Relaxed structures: K2TlTaSe4

In K2TlTaSe4, a fraction x of the K atoms was replaced by Cs. Every composition used one cell of 8 atoms with 2 of these sites, and the atoms and the lattice relaxed.

K2TlTaSe4 (I-42m), relaxed in HSE06 (our DFT code):
{"group": "I-42m", "cell": {"a": 8.116, "c": 8.005}, "sites": [["K", "4c", 0, 0.5, 0], ["Se", "8i", 0.1678, 0.1678, 0.6795], ["Ta", "2b", 0, 0, 0.5], ["Tl", "2a", 0, 0, 0]]}

K2TlTaSe4 (I-42m), relaxed in TPSS (VASP):
{"group": "I-42m", "cell": {"a": 8.13, "c": 8.01}, "sites": [["K", "4c", 0, 0.5, 0], ["Se", "8i", 0.1685, 0.1685, 0.681], ["Ta", "2b", 0, 0, 0.5], ["Tl", "2a", 0, 0, 0]]}

K2TlTaSe4 (I-42m), relaxed in B3PW91 (VASP):
{"group": "I-42m", "cell": {"a": 8.176, "c": 8.036}, "sites": [["K", "4c", 0, 0.5, 0], ["Se", "8i", 0.1668, 0.1668, 0.6787], ["Ta", "2b", 0, 0, 0.5], ["Tl", "2a", 0, 0, 0]]}

CsKTlTaSe4 (I222), relaxed in PBEsol (our DFT code):
{"group": "I222", "cell": {"a": 7.845, "b": 7.96, "c": 8.563}, "sites": [["Cs", "2d", 0, 0.5, 0], ["K", "2c", 0, 0, 0.5], ["Se", "8k", 0.1855, 0.3295, 0.343], ["Ta", "2b", 0, 0.5, 0.5], ["Tl", "2a", 0, 0, 0]]}

CsKTlTaSe4 (I222), relaxed in r2SCAN (our DFT code):
{"group": "I222", "cell": {"a": 7.983, "b": 8.078, "c": 8.726}, "sites": [["Cs", "2d", 0, 0.5, 0], ["K", "2c", 0, 0, 0.5], ["Se", "8k", 0.1809, 0.3301, 0.3452], ["Ta", "2b", 0, 0.5, 0.5], ["Tl", "2a", 0, 0, 0]]}

CsKTlTaSe4 (I222), relaxed in TPSS (VASP):
{"group": "I222", "cell": {"a": 8.036, "b": 8.185, "c": 8.806}, "sites": [["Cs", "2d", 0, 0.5, 0], ["K", "2c", 0, 0, 0.5], ["Se", "8k", 0.1812, 0.3319, 0.346], ["Ta", "2b", 0, 0.5, 0.5], ["Tl", "2a", 0, 0, 0]]}

CsKTlTaSe4 (I222), relaxed in B3PW91 (VASP):
{"group": "I222", "cell": {"a": 8.052, "b": 8.202, "c": 8.864}, "sites": [["Cs", "2d", 0, 0.5, 0], ["K", "2c", 0, 0, 0.5], ["Se", "8k", 0.1791, 0.3329, 0.3478], ["Ta", "2b", 0, 0.5, 0.5], ["Tl", "2a", 0, 0, 0]]}

Cs2TlTaSe4 (I-42m), relaxed in HSE06 (our DFT code):
{"group": "I-42m", "cell": {"a": 8.777, "c": 8.022}, "sites": [["Cs", "4c", 0, 0.5, 0], ["Se", "8i", 0.1541, 0.1541, 0.6812], ["Ta", "2b", 0, 0, 0.5], ["Tl", "2a", 0, 0, 0]]}

Cs2TlTaSe4 (I-42m), relaxed in B3PW91 (VASP):
{"group": "I-42m", "cell": {"a": 8.831, "c": 8.059}, "sites": [["Cs", "4c", 0, 0.5, 0], ["Se", "8i", 0.1534, 0.1534, 0.6802], ["Ta", "2b", 0, 0, 0.5], ["Tl", "2a", 0, 0, 0]]}
